Relaxed structures: Ge2Sb2Te5

In Ge2Sb2Te5, every Sb atom was replaced by Sc or Bi. Each began in the structure of Ge2Sb2Te5, and the atoms and the lattice relaxed within its symmetry.

Ge2Bi2Te5 (Cm), unstable to distortion according to a learned potential, relaxed in PBE (VASP):
{"group": "Cm", "cell": {"a": 13.854, "b": 6.209, "c": 9.78, "beta": 133.74}, "sites": [["Bi", "2a", 0.177, 0.5, 0.7849], ["Bi", "2a", 0.3133, 0, 0.2084], ["Ge", "2a", 0.0766, 0, 0.3564], ["Ge", "2a", 0.4867, 0, 0.977], ["Te", "2a", 0.0064, 0, 0.0158], ["Te", "2a", 0.1064, 0.5, 0.4041], ["Te", "2a", 0.2221, 0, 0.818], ["Te", "2a", 0.3122, 0.5, 0.2168], ["Te", "2a", 0.3993, 0, 0.6188]]}
